Relaxed structures: Cu8Sb3As

One point defect at a time was put into Cu8Sb3As: Cu vacancy (site 3 of 6); Sb vacancy (site 2 of 3); As-on-Sb antisite (site 3 of 3). The perfect cell has 24 atoms. Its lattice was held, and the atoms relaxed.

A neutral Cu vacancy (site 3 of 6) in Cu8Sb3As (P4mm), 24-atom cell, relaxed in PBEsol (VASP):
23
Lattice="-3.9136 3.9136 0 -3.9136 -3.9136 0 3.9136 0 11.9995" pbc="T T T"
Cu -1.957 -1.957 1.576
Cu -1.957 1.957 1.576
Sb -3.914 0 1.772
Sb 0 0 1.869
Sb -1.957 -1.957 4.204
Sb -1.957 1.957 4.204
Cu -3.914 0 4.422
Cu 0 -1.915 6.002
Cu -1.915 0 6.002
Cu 1.915 0 6.002
Cu 0 1.915 6.002
Cu -1.957 -1.957 7.716
Cu -1.957 1.957 7.716
Sb -3.914 0 7.822
Sb 0 0 7.838
As -1.957 -1.957 10.258
Cu -3.914 0 10.347
As -1.957 1.957 10.258
Cu 0 0 10.369
Cu 0 -1.976 11.906
Cu -1.976 0 11.906
Cu 1.976 0 11.906
Cu 0 1.976 11.906

A neutral Sb vacancy (site 2 of 3) in Cu8Sb3As (P4mm), 24-atom cell, relaxed in PBEsol (VASP):
23
Lattice="-3.9136 3.9136 0 -3.9136 -3.9136 0 3.9136 0 11.9995" pbc="T T T"
Cu -1.957 -1.957 1.511
Cu -1.957 1.957 1.511
Sb -3.914 0 1.777
Sb -1.957 -1.957 4.109
Sb -1.957 1.957 4.109
Cu -3.914 0 4.413
Cu 0 0 4.475
Cu -3.914 -1.927 6.028
Cu -5.841 0 6.028
Cu -1.987 0 6.028
Cu -3.914 1.927 6.028
Cu -1.957 -1.957 7.75
Cu -1.957 1.957 7.75
Sb 0 0 7.803
Sb -3.914 0 7.903
As -1.957 -1.957 10.301
Cu 0 0 10.326
As -1.957 1.957 10.301
Cu -3.914 0 10.43
Cu 0 -1.959 11.907
Cu -1.959 0 11.907
Cu 1.959 0 11.907
Cu 0 1.959 11.907

A neutral As-on-Sb antisite (site 3 of 3) in Cu8Sb3As (P4mm), 24-atom cell, relaxed in PBEsol (VASP):
24
Lattice="-3.9136 3.9136 0 -3.9136 -3.9136 0 3.9136 0 11.9995" pbc="T T T"
Cu -1.957 -1.957 1.533
Cu -1.957 1.957 1.533
Sb 0 0 1.727
Sb -3.914 0 1.824
Sb -1.957 -1.957 4.193
Sb -1.957 1.957 4.193
Cu 0 0 4.377
Cu -3.914 0 4.51
Cu 0 -1.905 6.101
Cu -1.905 0 6.101
Cu 1.905 0 6.101
Cu 0 1.905 6.101
As 0 0 7.738
Cu -1.957 -1.957 7.787
Cu -1.957 1.957 7.787
Sb -3.914 0 7.868
Cu 0 0 10.152
As -1.957 -1.957 10.255
As -1.957 1.957 10.255
Cu -3.914 0 10.399
Cu 0 -1.901 11.865
Cu -1.901 0 11.865
Cu 1.901 0 11.865
Cu 0 1.901 11.865
